Crystal record: TiCr5 (C2/m)

This crystal was built from TiV5 (C2/m) by replacing V by Cr.

The geometry is from r2SCAN (our DFT code, 500 eV cutoff) under symmetry constraints. Single-point runs followed with RPA@r2SCAN (VASP). Values from the hybrid HSE06 (our DFT code) and PBEsol (our DFT code) follow a separate relaxation.

Computing times, on virtual CPUs of a shared AMD EPYC server
Method | k-points | One run
r2SCAN (our DFT code) | 10×10×8 | 93 s on 1 CPU
PBEsol (our DFT code) | 10×10×8 | 59 s on 1 CPU
OFR2 (VASP) | 10×10×8 | not given
r2SCAN+rVV10 (our DFT code) | 10×10×8 | 48 s on 2 CPUs
HSE06 (our DFT code) | 8×8×7 | 60 s on 4 CPUs
RPA@r2SCAN (VASP) | n/a | not given
One run is the wall time to compute the 6-atom cell from scratch, at fixed geometry with those k-points, plus any analysis of its bands, orbitals and charges, which differs between methods. The RPA's time for a cell covers about twenty starts of its program, on the primitive cell and several k-meshes, which count as one run.

The properties listed below are for a state with no moment on Cr. The RPA's numerical error is about 5 meV per atom in a crystal with a clear gap and 15 in one without, or at times three times that, so it doesn't resolve smaller differences. Its formation energies count from magnetic elements whose own energies can be 0.1 to 0.2 eV per atom off. HSE06 tends to make a metal's bands too wide and its moments too large, so a GGA is often nearer to measurement. The density of states is a broadened average over interpolated bands, and can be 20% or more from the value at the Fermi level itself.

Property | r2SCAN | HSE06 | PBEsol | RPA@r2SCAN
Formation energy (eV/atom) | 0.240 | 0.898 | 0.003 | 0.003
Volume per atom (Å³) | 12.01 | 11.82 | 11.78 | n/a
Bulk modulus (GPa) | n/a | 250 | 242 | n/a
Density of states at E_F (states/eV per atom) | 0.63 | 0.45 | 0.65 | n/a
Shear modulus (GPa) | n/a | 86 | 94 | n/a
Debye temperature from elasticity (K) | n/a | 506 | 528 | n/a
Highest phonon at Γ (cm⁻¹) | 364 | 375 | 361 | n/a

It has no band gap in r2SCAN, and the states at the Fermi level are mainly Cr d. It has none in HSE06 either.

At 0 K, r2SCAN finds no imaginary vibration at the zone centre. In r2SCAN it is unstable against its elements.

Monoclinic, C2/m (No. 12), with a = 8.675 Å, b = 4.064 Å, c = 4.987 Å, β = 124.9°
Ti 2a (0, 0, 0)
Cr 2c (0, 0, 1/2), 4i (0.326, 0, 0.655), 4i (0.339, 0, 0.169)